Relaxed structures: CsCdBiBr6

In CsCdBiBr6, one Cd atom in 6 was replaced by Al, In or Hg. All runs used one cell of 54 atoms, in which the atoms and the lattice relaxed.

CsCdBiBr6 (P312), relaxed in r2SCAN:
{"group": "P312", "cell": {"a": 7.32, "c": 8.141}, "sites": [["Bi", "1d", "1/3", "2/3", 0.5], ["Br", "6l", 0.375, 0.009, 0.701], ["Cd", "1f", "2/3", "1/3", 0.5], ["Cs", "1a", 0, 0, 0]]}

CsCdBiBr6 (P312), relaxed in r2SCAN+D4:
{"group": "P312", "cell": {"a": 7.292, "c": 8.013}, "sites": [["Bi", "1f", "2/3", "1/3", 0.5], ["Br", "6l", 0.0092, 0.3758, 0.2952], ["Cd", "1d", "1/3", "2/3", 0.5], ["Cs", "1a", 0, 0, 0]]}

Al substituting for Cd in CsCdBiBr6 (P312), 1 in 6, spin-polarized, relaxed in r2SCAN:
{"group": "R32", "cell": {"a": 12.63, "c": 48.259}, "sites": [["Al", "3b", 0, 0, 0.5], ["Bi", "9d", 0, 0.6677, 0], ["Bi", "9e", 0, 0.6648, 0.5], ["Br", "18f", 0.0454, 0.8511, 0.7915], ["Br", "18f", 0.0854, 0.8786, 0.6316], ["Br", "18f", 0.0867, 0.8826, 0.3004], ["Br", "18f", 0.088, 0.9027, 0.4691], ["Br", "18f", 0.0903, 0.8837, 0.9662], ["Br", "18f", 0.1002, 0.896, 0.1378], ["Cd", "3a", 0, 0, 0], ["Cd", "6c", 0, 0, 0.1729], ["Cd", "6c", 0, 0, 0.3349], ["Cs", "18f", 0.0034, 0.3282, 0.2486]]}

Al substituting for Cd in CsCdBiBr6 (P312), 1 in 6, spin-polarized, relaxed in PBEsol:
{"group": "R32", "cell": {"a": 12.53, "c": 47.469}, "sites": [["Al", "3a", 0, 0, 0], ["Bi", "9d", 0, 0.666, 0], ["Bi", "9e", 0, 0.6675, 0.5], ["Br", "18f", 0.0478, 0.8541, 0.2919], ["Br", "18f", 0.0852, 0.8821, 0.7996], ["Br", "18f", 0.0853, 0.8796, 0.1314], ["Br", "18f", 0.0881, 0.9026, 0.9686], ["Br", "18f", 0.0882, 0.8832, 0.4657], ["Br", "18f", 0.0978, 0.8941, 0.6367], ["Cd", "3b", 0, 0, 0.5], ["Cd", "6c", 0, 0, 0.1654], ["Cd", "6c", 0, 0, 0.328], ["Cs", "18f", 0.0012, 0.3279, 0.7488]]}

Al substituting for Cd in CsCdBiBr6 (P312), 1 in 6, spin-polarized, relaxed in r2SCAN+D4:
{"group": "R32", "cell": {"a": 12.573, "c": 47.373}, "sites": [["Al", "3b", 0, 0, 0.5], ["Bi", "9d", 0, 0.6677, 0], ["Bi", "9e", 0, 0.6645, 0.5], ["Br", "18f", 0.0406, 0.847, 0.7897], ["Br", "18f", 0.0838, 0.877, 0.6303], ["Br", "18f", 0.0869, 0.9017, 0.4685], ["Br", "18f", 0.0871, 0.8836, 0.3001], ["Br", "18f", 0.0908, 0.8842, 0.9655], ["Br", "18f", 0.1013, 0.2038, 0.1381], ["Cd", "3a", 0, 0, 0], ["Cd", "6c", 0, 0, 0.1743], ["Cd", "6c", 0, 0, 0.3356], ["Cs", "18f", 0.0036, 0.3277, 0.2483]]}

In substituting for Cd in CsCdBiBr6 (P312), 1 in 6, spin-polarized, relaxed in r2SCAN:
{"group": "R32", "cell": {"a": 12.713, "c": 48.86}, "sites": [["Bi", "9d", 0, 0.6661, 0], ["Bi", "9e", 0, 0.6618, 0.5], ["Br", "18f", 0.0839, 0.8797, 0.1329], ["Br", "18f", 0.0846, 0.8799, 0.9665], ["Br", "18f", 0.0849, 0.8715, 0.465], ["Br", "18f", 0.0861, 0.8815, 0.6335], ["Br", "18f", 0.0862, 0.8806, 0.2996], ["Br", "18f", 0.0923, 0.8864, 0.8004], ["Cd", "3a", 0, 0, 0], ["Cd", "6c", 0, 0, 0.1664], ["Cd", "6c", 0, 0, 0.3329], ["Cs", "18f", 0.0015, 0.3364, 0.7496], ["In", "3b", 0, 0, 0.5]]}

In substituting for Cd in CsCdBiBr6 (P312), 1 in 6, spin-polarized, relaxed in PBEsol:
{"group": "R32", "cell": {"a": 12.615, "c": 47.969}, "sites": [["Bi", "9d", 0, 0.6617, 0], ["Bi", "9e", 0, 0.6661, 0.5], ["Br", "18f", 0.0812, 0.8783, 0.6319], ["Br", "18f", 0.0833, 0.8799, 0.466], ["Br", "18f", 0.0849, 0.8813, 0.1329], ["Br", "18f", 0.085, 0.8808, 0.7992], ["Br", "18f", 0.085, 0.8718, 0.9645], ["Br", "18f", 0.0917, 0.8874, 0.3002], ["Cd", "3b", 0, 0, 0.5], ["Cd", "6c", 0, 0, 0.167], ["Cd", "6c", 0, 0, 0.3341], ["Cs", "18f", 0.0005, 0.3313, 0.5829], ["In", "3a", 0, 0, 0]]}

In substituting for Cd in CsCdBiBr6 (P312), 1 in 6, spin-polarized, relaxed in r2SCAN+D4:
{"group": "R32", "cell": {"a": 12.662, "c": 48.096}, "sites": [["Bi", "9d", 0, 0.666, 0], ["Bi", "9e", 0, 0.6619, 0.5], ["Br", "18f", 0.0821, 0.8785, 0.1319], ["Br", "18f", 0.0837, 0.8795, 0.9658], ["Br", "18f", 0.0843, 0.8715, 0.4643], ["Br", "18f", 0.0858, 0.8803, 0.2989], ["Br", "18f", 0.0862, 0.8818, 0.633], ["Br", "18f", 0.0927, 0.8872, 0.8001], ["Cd", "3a", 0, 0, 0], ["Cd", "6c", 0, 0, 0.166], ["Cd", "6c", 0, 0, 0.3327], ["Cs", "18f", 0.0014, 0.3314, 0.083], ["In", "3b", 0, 0, 0.5]]}

Hg substituting for Cd in CsCdBiBr6 (P312), 1 in 6, relaxed in r2SCAN:
{"group": "R32", "cell": {"a": 12.682, "c": 48.924}, "sites": [["Bi", "9d", 0, 0.665, 0], ["Bi", "9e", 0, 0.6664, 0.5], ["Br", "18f", 0.0859, 0.8779, 0.9661], ["Br", "18f", 0.086, 0.8808, 0.4666], ["Br", "18f", 0.086, 0.881, 0.6332], ["Br", "18f", 0.0866, 0.8814, 0.1334], ["Br", "18f", 0.0867, 0.8811, 0.7998], ["Br", "18f", 0.0885, 0.8829, 0.3], ["Cd", "3b", 0, 0, 0.5], ["Cd", "6c", 0, 0, 0.1669], ["Cd", "6c", 0, 0, 0.3333], ["Cs", "18f", 0.0006, 0.3347, 0.2499], ["Hg", "3a", 0, 0, 0]]}

Hg substituting for Cd in CsCdBiBr6 (P312), 1 in 6, relaxed in PBEsol:
{"group": "R32", "cell": {"a": 12.597, "c": 47.862}, "sites": [["Bi", "9d", 0, 0.6665, 0], ["Bi", "9e", 0, 0.6649, 0.5], ["Br", "18f", 0.0838, 0.8774, 0.4654], ["Br", "18f", 0.0841, 0.8807, 0.1325], ["Br", "18f", 0.0843, 0.8805, 0.9659], ["Br", "18f", 0.0846, 0.8809, 0.6327], ["Br", "18f", 0.0849, 0.8808, 0.2992], ["Br", "18f", 0.0868, 0.8827, 0.7993], ["Cd", "3a", 0, 0, 0], ["Cd", "6c", 0, 0, 0.1667], ["Cd", "6c", 0, 0, 0.3332], ["Cs", "18f", 0.0003, 0.3345, 0.7499], ["Hg", "3b", 0, 0, 0.5]]}

Hg substituting for Cd in CsCdBiBr6 (P312), 1 in 6, relaxed in r2SCAN+D4:
{"group": "R32", "cell": {"a": 12.626, "c": 48.248}, "sites": [["Bi", "9d", 0, 0.6664, 0], ["Bi", "9e", 0, 0.6651, 0.5], ["Br", "18f", 0.0858, 0.8779, 0.4655], ["Br", "18f", 0.0858, 0.8807, 0.966], ["Br", "18f", 0.0859, 0.881, 0.1327], ["Br", "18f", 0.0866, 0.8811, 0.2992], ["Br", "18f", 0.0867, 0.8816, 0.6329], ["Br", "18f", 0.0885, 0.8829, 0.7994], ["Cd", "3a", 0, 0, 0], ["Cd", "6c", 0, 0, 0.1667], ["Cd", "6c", 0, 0, 0.3331], ["Cs", "18f", 0.0007, 0.3348, 0.7499], ["Hg", "3b", 0, 0, 0.5]]}
